Crystal record: KLi2PS4 (I-42m)

KLi2PS4 was built from KAg2PS4 (I-42m) by replacing Ag by Li.

PBE: plane-wave DFT (VASP), gave the structure
HSE06@PBE: hybrid DFT (GPAW), at the PBE geometry
MACE-MPA-0: machine-learned potential, relaxed for itself

Computing times, on virtual CPUs of a shared server
Method | k-points | One run
PBE (VASP) | 5×5×5 | not given
HSE06@PBE (GPAW) | 3×3×3 | 62 s on 2 CPUs
MACE-MPA-0 | n/a | under 1 s on 1 CPU
One run is the wall time to compute the 8-atom cell from scratch, at fixed geometry with those k-points, plus any analysis of its bands, orbitals and charges, which differs between methods.

The HSE06@PBE k-mesh misses a band edge, which was reached by a step of 0.58 eV along the PBE bands. The formation energy's elemental references include orthorhombic P and the S8 molecule.

Property | Method and value
Band gap (eV) | PBE gives 2.46, HSE06@PBE gives 3.57
Formation energy (eV/atom) | PBE gives −0.982, MACE-MPA-0 gives −0.977
Volume per atom (Å³) | PBE gives 21.90, MACE-MPA-0 gives 21.88
Mean static permittivity | PBE gives 7.5
Bulk modulus (GPa) | PBE gives 29, MACE-MPA-0 gives 29
Harmonic-mean electron mass (m_e) | PBE gives 0.655
Harmonic-mean hole mass (m_e) | PBE gives 2.36
Mean electronic permittivity | PBE gives 4.04

In PBE the gap is nearly direct; the valence edge is mainly S p; the conduction edge is mainly S p and P s. Local-orbital LDA in the program SIESTA disagrees on the harmonic-mean hole mass, giving 1.15 m_e.

At 0 K, PBE finds no imaginary vibration at the zone centre.

The crystal is tetragonal (I-42m). Its primitive cell in POSCAR format:
KLi2PS4
1.0
-3.2543 3.2543 4.1362
3.2543 -3.2543 4.1362
3.2543 3.2543 -4.1362
P S K Li
1 4 1 2
Direct
0 0 0
0.3268 0.9602 0
0.9602 0.3268 0
0.6732 0.6732 0.6334
0.0398 0.0398 0.3666
0.5 0.5 0
0.25 0.75 0.5
0.75 0.25 0.5

K has 8 S at 3.15 to 3.40 Å; Li has 4 S at 2.54 Å; P has 4 S at 2.06 Å.